Relaxed structures: ScGe2SbTe5

The amount of P in ScGe2SbTe5 was varied, by putting it in place of one Te atom (next to 3 Ge and 3 Sc) in cells of 36 and 9 atoms. In each cell the atoms and the lattice relaxed.

P substituting for Te (next to 3 Ge and 3 Sc) in ScGe2SbTe5 (P3m1), 5% P, relaxed in rev-vdW-DF2 (VASP):
{"group": "P3m1", "cell": {"a": 8.368, "c": 17.004}, "sites": [["Ge", "1a", 0, 0, 0.8887], ["Ge", "1b", "1/3", "2/3", 0.0953], ["Ge", "3d", 0.29, 0.145, 0.1177], ["Ge", "3d", 0.5079, 0.0157, 0.9055], ["P", "1a", 0, 0, 0.2104], ["Sb", "1c", "2/3", "1/3", 0.6684], ["Sb", "3d", 0.1695, 0.3391, 0.6789], ["Sc", "1c", "2/3", "1/3", 0.3157], ["Sc", "3d", 0.1608, 0.3217, 0.3106], ["Te", "1a", 0, 0, 0.5772], ["Te", "1b", "1/3", "2/3", 0.3995], ["Te", "1b", "1/3", "2/3", 0.8027], ["Te", "1c", "2/3", "1/3", 0.0083], ["Te", "3d", 0.0059, 0.5029, 0.5722], ["Te", "3d", 0.1647, 0.3294, 0.0071], ["Te", "3d", 0.3305, 0.1653, 0.4057], ["Te", "3d", 0.3373, 0.1686, 0.8021], ["Te", "3d", 0.5007, 0.0014, 0.2114]]}

P substituting for Te (next to 3 Ge and 3 Sc) in ScGe2SbTe5 (P3m1), 20% P, relaxed in rev-vdW-DF2 (VASP):
9
Lattice="2.0269 -3.5108 0 -4.0539 0 0 0 0 -16.8137" pbc="T T T"
Ge 0 -2.341 -15.316
Te -2.027 -1.17 -13.432
Sb 0 0 -11.338
Te 0 -2.341 -9.497
Te -2.027 -1.17 -6.692
Sc 0 0 -5.003
P 0 -2.341 -3.559
Ge -2.027 -1.17 -2.257
Te 0 0 -0.162
